Crystal record: Co2PtMn (Pmmm)

Co2PtMn was built from Co2PtPd (Pmmm; itself made from CoPt by substitution) by replacing Pd by Mn.

How was it computed?
We optimised the atoms and lattice with plane-wave PBEsol in VASP, keeping the symmetry. For comparison we relaxed it with the machine-learned potential SevenNet-0.

Computing times, on virtual CPUs of a shared server
Method | k-points | One run
PBEsol (VASP) | 14×10×7 | 6.3 min on 1 CPU
LAK (VASP) | 14×10×7 | 12 min on 4 CPUs
SevenNet-0 | n/a | under 1 s on 1 CPU
One run is the wall time to compute the 4-atom cell from scratch, at fixed geometry with those k-points, plus any analysis of its bands, orbitals and charges, which differs between methods.

The formation energy's elemental references include antiferromagnetic fcc Mn. The plasma energy is the unscreened one, from the bands' slopes on the Fermi surface, which was sampled on a fine grid of its own, and not on the k-mesh. It is not the plasmon's energy, which is shifted by transitions between bands. Among metals that have been measured, Drude fits to optical data mostly come within 10% of such values for simple and noble metals. They are up to about 40% lower for transition metals and their compounds, and lower still for strongly correlated ones. The mean over directions is a root mean square. Spin-orbit coupling can matter with Pt: in tests on metals with 5d elements, it lowered the plasma energy by 5% typically and 17% at most. Bulk Co2PtMn was computed with parallel spins. At its relaxed geometry under PBEsol, the lower of two antiparallel starts ends about 25 meV per magnetic atom lower, so the moment, gap and stability given are not the ground state's.

Where are the atoms?
The crystal is orthorhombic (Pmmm). Its primitive cell in POSCAR format:
Co2PtMn
1.0
2.5913 0 0
0 3.4139 0
0 0 5.2186
Co Mn Pt
2 1 1
Direct
0 0 0.7724
0 0 0.2276
0.5 0.5 0
0.5 0.5 0.5

What does the calculation predict?
Formation energy (eV/atom): PBEsol gives 0.021, SevenNet-0 gives −0.043
Spin moment per atom (μB): PBEsol gives 0.84
Volume per atom (Å³): PBEsol gives 11.54, SevenNet-0 gives 12.02
Drude plasma energy (mean over directions), in eV: PBEsol gives 5.24

It has no band gap in PBEsol, and the states at the Fermi level are mainly Co d and Mn d. In Quantum ESPRESSO, PBEsol gives a spin moment per atom of 1.01 μB. LAK in the program VASP disagrees on the spin moment per atom, giving 1.91 μB.

What is known of its stability?
At 0 K, SevenNet-0 finds no imaginary vibration in a supercell of 64 atoms. In PBEsol it is unstable against its elements.